Relaxed structures: Au5Ag4Bi

In Au5Ag4Bi, every Bi atom was replaced by Sn or Sb. Each began in the structure of Au5Ag4Bi, and the atoms and the lattice relaxed within its symmetry.

Au5Ag4Bi (P3m1), unstable to distortion according to a learned potential, relaxed in r2SCAN:
{"group": "P3m1", "cell": {"a": 4.548, "c": 11.76}, "sites": [["Ag", "1b", "1/3", "2/3", 0.3129], ["Ag", "1b", "1/3", "2/3", 0.8363], ["Ag", "1c", "2/3", "1/3", 0.1711], ["Ag", "1c", "2/3", "1/3", 0.703], ["Au", "1a", 0, 0, 0.0079], ["Au", "1a", 0, 0, 0.4733], ["Au", "1b", "1/3", "2/3", 0.079], ["Au", "1c", "2/3", "1/3", 0.4006], ["Au", "1c", "2/3", "1/3", 0.9326], ["Bi", "1b", "1/3", "2/3", 0.5832]]}

Au5Ag4Bi (P3m1), unstable to distortion according to a learned potential, relaxed in PBEsol:
{"group": "P3m1", "cell": {"a": 4.512, "c": 11.542}, "sites": [["Ag", "1b", "1/3", "2/3", 0.3149], ["Ag", "1b", "1/3", "2/3", 0.8366], ["Ag", "1c", "2/3", "1/3", 0.1721], ["Ag", "1c", "2/3", "1/3", 0.7003], ["Au", "1a", 0, 0, 0.0073], ["Au", "1a", 0, 0, 0.4693], ["Au", "1b", "1/3", "2/3", 0.0795], ["Au", "1c", "2/3", "1/3", 0.4044], ["Au", "1c", "2/3", "1/3", 0.9324], ["Bi", "1b", "1/3", "2/3", 0.5831]]}

Au5Ag4Sn (P3m1), unstable to distortion according to a learned potential, relaxed in PBEsol:
{"group": "P3m1", "cell": {"a": 4.501, "c": 11.193}, "sites": [["Ag", "1b", "1/3", "2/3", 0.3199], ["Ag", "1b", "1/3", "2/3", 0.8263], ["Ag", "1c", "2/3", "1/3", 0.1744], ["Ag", "1c", "2/3", "1/3", 0.684], ["Au", "1a", 0, 0, 0.0038], ["Au", "1a", 0, 0, 0.4923], ["Au", "1b", "1/3", "2/3", 0.0774], ["Au", "1c", "2/3", "1/3", 0.4149], ["Au", "1c", "2/3", "1/3", 0.9256], ["Sn", "1b", "1/3", "2/3", 0.5815]]}

Au5Ag4Sb (P3m1), unstable to distortion according to a learned potential, relaxed in PBEsol:
{"group": "P3m1", "cell": {"a": 4.506, "c": 11.271}, "sites": [["Ag", "1b", "1/3", "2/3", 0.3185], ["Ag", "1b", "1/3", "2/3", 0.8287], ["Ag", "1c", "2/3", "1/3", 0.1726], ["Ag", "1c", "2/3", "1/3", 0.6863], ["Au", "1a", 0, 0, 0.004], ["Au", "1a", 0, 0, 0.4929], ["Au", "1b", "1/3", "2/3", 0.0776], ["Au", "1c", "2/3", "1/3", 0.4109], ["Au", "1c", "2/3", "1/3", 0.926], ["Sb", "1b", "1/3", "2/3", 0.5824]]}
